Relaxed structures from a DFT study of interstitial P in SiC (F-43m)

They can include metastable forms and reference structures, such as a clean host or a free molecule. Learned potentials proposed many of the starting structures, and made any amorphous part.

A periodic cell (C36PSi36, charge -2, net moment 1 μB), relaxed in DD-RSH-CAM:
73
Lattice="0 -4.3567 8.7134 8.7134 0 4.3567 -4.3567 8.7134 0" pbc="T T T"
C 1.097 1.126 1.09
C -1.101 3.266 1.108
Si -2.166 4.404 2.136
Si 0.006 6.564 2.137
Si 2.156 0.015 2.186
Si 0.012 2.21 2.178
C -1.07 5.48 3.233
C 3.254 5.484 3.22
C 1.087 -1.089 3.255
C -1.076 1.098 3.274
C 3.212 1.058 3.276
C 1.106 3.299 3.252
C 1.087 7.643 3.255
C 5.307 2.944 3.393
Si 2.189 2.201 4.347
Si -2.149 2.29 4.266
Si 0.021 4.407 4.326
Si 4.423 4.388 4.265
Si -2.16 6.547 4.337
Si 2.191 6.567 4.343
Si 0.003 -0.004 4.366
Si 4.35 0.001 4.36
Si 6.534 2.081 4.466
C 3.273 -1.089 5.439
C 1.093 1.102 5.443
C -1.052 3.316 5.396
C 3.292 3.291 5.399
C -3.205 5.406 5.403
C 1.108 5.477 5.425
C 5.474 5.483 5.408
C 3.283 7.642 5.442
C 5.44 1.02 5.514
Si 0.113 -2.248 6.513
Si 4.372 -2.16 6.525
Si 2.2 0.017 6.522
Si 4.361 2.2 6.508
Si 0.089 2.308 6.484
Si -2.135 4.378 6.509
Si 2.224 4.379 6.48
Si 4.371 6.544 6.508
Si 6.552 -0.018 6.567
C 1.14 -1.094 7.594
C 3.279 1.113 7.619
C 1.155 3.339 7.592
C 5.449 3.33 7.553
C -3.273 3.369 7.61
C 3.288 5.44 7.562
C -1.066 5.462 7.614
C 5.464 -1.092 7.652
C -0.979 1.45 7.667
Si -0.105 -0.039 8.581
Si 0.005 -4.315 8.724
Si 2.208 -2.151 8.713
Si 6.549 -2.234 8.663
Si 4.382 0.035 8.722
Si 2.168 2.204 8.696
Si 0.016 4.371 8.699
Si 4.362 4.376 8.681
Si -2.182 2.327 8.76
C 7.75 -1.294 9.67
C 1.053 1.096 9.738
C 5.362 1.367 9.659
C 5.436 -3.258 9.786
C 3.293 -1.06 9.81
C 3.215 3.345 9.766
C -1.078 3.35 9.837
Si 2.163 0.039 10.845
Si 4.287 -2.254 10.883
Si 4.281 2.316 10.877
Si 2.155 4.383 10.877
P 6.221 0.938 11.15
Si 6.84 -0.953 11.194
C 7.627 -3.283 11.97

A periodic cell (C36PSi36, charge +1), relaxed in DD-RSH-CAM:
73
Lattice="0 -4.3567 8.7134 8.7134 0 4.3567 -4.3567 8.7134 0" pbc="T T T"
C -1.12 3.279 1.118
P 1.17 1.156 1.245
Si -2.222 4.362 2.202
Si 0.014 6.478 2.194
Si 2.159 4.404 2.291
Si 2.335 -0.207 2.406
Si -0.189 2.328 2.401
C 1.061 -1.158 3.347
C -1.164 1.064 3.329
C 1.068 3.309 3.341
C -1.107 5.421 3.29
C 3.276 5.47 3.323
C 1.083 7.598 3.281
C 3.304 1.058 3.36
Si -0.036 -0.011 4.376
Si 4.382 -0.032 4.408
Si 2.168 2.188 4.373
Si 6.538 2.158 4.4
Si 4.354 4.346 4.388
Si -0.021 4.363 4.407
Si -2.204 6.473 4.396
Si 2.194 6.541 4.373
C 3.244 -1.122 5.444
C 1.051 1.124 5.407
C -1.122 3.21 5.415
C 1.126 5.434 5.426
C 5.449 1.067 5.48
C 3.261 3.251 5.46
C -3.312 5.391 5.45
C 5.422 5.446 5.471
C 3.28 7.649 5.467
Si -0.104 -2.203 6.443
Si 2.144 0.063 6.451
Si -0.031 2.17 6.54
Si 4.338 2.157 6.548
Si -2.213 4.26 6.467
Si 2.167 4.333 6.544
Si 0.054 6.508 6.472
Si 6.518 -0.008 6.562
Si 4.341 6.523 6.557
C 0.919 -1.018 7.402
C -1.027 5.29 7.424
C 5.413 -1.121 7.615
C -1.109 1.075 7.634
C 3.226 1.064 7.622
C -3.276 3.212 7.597
C 1.064 3.249 7.63
C 5.416 3.242 7.634
C 3.236 5.43 7.626
Si 2.348 -1.989 7.866
Si 6.483 -2.198 8.697
Si 4.301 -0.054 8.718
Si -0.015 -0.023 8.714
Si -2.195 2.15 8.729
Si 6.463 2.136 8.744
Si 2.153 2.157 8.71
Si -0.033 4.335 8.715
Si 4.313 4.325 8.704
C 2.342 -2.012 9.574
C 5.393 -3.276 9.803
C 7.544 -1.103 9.761
C 1.099 1.039 9.809
C 5.39 1.04 9.816
C -1.074 3.21 9.824
C 3.234 3.241 9.804
C 3.322 -1.058 10.071
Si 6.51 -0.02 10.906
Si 4.325 2.14 10.883
Si 2.128 4.329 10.87
Si 4.415 -2.213 11.016
C 7.57 -3.276 11.944
C 5.481 -1.1 12.051
Si 4.275 4.277 12.917

A periodic cell (C36PSi36, charge +2, net moment 1 μB), relaxed in DD-RSH-CAM:
73
Lattice="0 -4.3567 8.7134 8.7134 0 4.3567 -4.3567 8.7134 0" pbc="T T T"
C 0.209 0.274 0.81
C -1.077 3.212 1.1
C 1.187 1.16 1.356
Si -2.162 4.295 2.195
Si 2.144 4.321 2.176
Si -0.058 6.503 2.157
Si 2.246 -0.03 2.305
Si -0.012 2.23 2.296
C 3.265 5.393 3.243
C 1.028 7.618 3.228
C -1.101 1.124 3.343
C 3.305 1.083 3.341
C 1.096 3.295 3.334
C -1.101 5.419 3.287
C 1.127 -1.12 3.357
Si 2.091 6.456 4.19
Si -0.008 0.003 4.383
Si 4.356 -0.016 4.403
Si -2.19 2.187 4.404
Si 2.177 2.169 4.397
Si 6.517 2.16 4.366
Si 4.342 4.323 4.375
Si 0.012 4.366 4.379
Si -2.149 6.508 4.415
C -1.058 3.259 5.439
C 3.27 -1.107 5.482
C 1.083 1.069 5.468
C 5.413 1.105 5.474
C 3.246 3.27 5.474
C -3.29 5.412 5.461
C 5.467 5.384 5.462
C 1.109 5.484 5.471
P 3.399 7.744 5.581
Si -0.027 -2.131 6.459
Si -0.007 2.156 6.547
Si -2.136 4.335 6.476
Si 4.336 -2.181 6.561
Si 2.159 -0.028 6.554
Si 4.31 2.187 6.56
Si 2.169 4.349 6.557
Si 6.349 0.16 6.745
Si 4.525 6.333 6.743
C -3.219 3.102 7.418
C 1.049 -1.14 7.638
C -1.109 1.069 7.63
C 3.237 1.064 7.637
C 1.059 3.26 7.627
C -1.146 5.418 7.622
C 5.385 -1.112 7.673
C 5.43 3.244 7.65
C 3.251 5.392 7.693
Si 6.504 -2.186 8.728
Si -0.025 -0.029 8.718
Si 4.3 -0.038 8.735
Si -2.201 2.148 8.721
Si 2.131 2.146 8.704
Si -0.063 4.337 8.692
Si 2.162 -2.196 8.753
Si 4.333 4.299 8.753
C 5.35 -3.271 9.744
C 3.235 -1.113 9.824
C 7.593 -1.071 9.777
C 5.433 1.023 9.761
C 1.054 1.063 9.806
C 3.224 3.216 9.81
C -1.144 3.259 9.803
Si 4.326 2.049 10.794
Si 2.035 4.332 10.768
Si 4.334 -2.192 10.909
Si 6.514 -0.016 10.899
C 7.438 -3.211 11.745
C 5.432 -1.104 11.992
Si 4.291 4.312 12.233
